Relaxed structures: PuRh2

One point defect at a time was put into PuRh2: Rh vacancy; Pu vacancy. The perfect cell has 24 atoms. In each cell the atoms and the lattice relaxed.

PuRh2 (Fd-3m), spin-polarized, relaxed in PBEsol:
{"group": "Fd-3m", "origin": 2, "cell": {"a": 7.411}, "sites": [["Pu", "8b", 0.125, 0.125, 0.625], ["Rh", "16c", 0, 0, 0]]}

A neutral Rh vacancy in PuRh2 (Fd-3m), 24-atom cell, spin-polarized, relaxed in PBEsol:
{"group": "R-3m", "cell": {"a": 10.51, "c": 12.525}, "sites": [["Pu", "6c", 0, 0, 0.3734], ["Pu", "18h", 0.0018, 0.5009, 0.6235], ["Rh", "9e", 0, 0.5, 0], ["Rh", "18g", 0, 0.2485, 0.5], ["Rh", "18h", 0.0825, 0.1649, 0.1613]]}

A neutral Pu vacancy in PuRh2 (Fd-3m), 24-atom cell, spin-polarized, relaxed in PBEsol:
{"group": "P-43m", "cell": {"a": 7.381}, "sites": [["Pu", "3d", 0, 0, 0.5], ["Pu", "4e", 0.2724, 0.2724, 0.2724], ["Rh", "4e", 0.1235, 0.1235, 0.8765], ["Rh", "12i", 0.1214, 0.372, 0.628]]}
